Relaxed structures: NiCd3

In NiCd3, every Cd atom was replaced by Mg, Pt or Hg. Each began in the structure of NiCd3, and the atoms and the lattice relaxed within its symmetry.

NiCd3 (Pm-3m), relaxed in PBEsol (VASP):
{"group": "Pm-3m", "cell": {"a": 4.095}, "sites": [["Cd", "3c", 0, 0.5, 0.5], ["Ni", "1a", 0, 0, 0]]}

NiCd3 (Pm-3m), relaxed in LDA (GPAW):
{"group": "Pm-3m", "cell": {"a": 4.024}, "sites": [["Cd", "3c", 0, 0.5, 0.5], ["Ni", "1a", 0, 0, 0]]}

NiMg3 (Pm-3m), unstable to distortion according to a learned potential, relaxed in LDA (GPAW):
{"group": "Pm-3m", "cell": {"a": 4.035}, "sites": [["Mg", "3c", 0, 0.5, 0.5], ["Ni", "1a", 0, 0, 0]]}

NiMg3 (Pm-3m), unstable to distortion according to a learned potential, relaxed in r2SCAN (VASP):
{"group": "Pm-3m", "cell": {"a": 4.106}, "sites": [["Mg", "3c", 0, 0.5, 0.5], ["Ni", "1a", 0, 0, 0]]}

NiHg3 (Pm-3m), unstable to distortion according to a learned potential, relaxed in PBEsol (VASP):
{"group": "Pm-3m", "cell": {"a": 4.174}, "sites": [["Hg", "3c", 0, 0.5, 0.5], ["Ni", "1a", 0, 0, 0]]}

NiPt3 (Pm-3m), held on the lattice of NiCd3, spin-polarized, relaxed in PBEsol (VASP):
{"group": "Pm-3m", "cell": {"a": 4.095}, "sites": [["Ni", "1a", 0, 0, 0], ["Pt", "3c", 0, 0.5, 0.5]]}
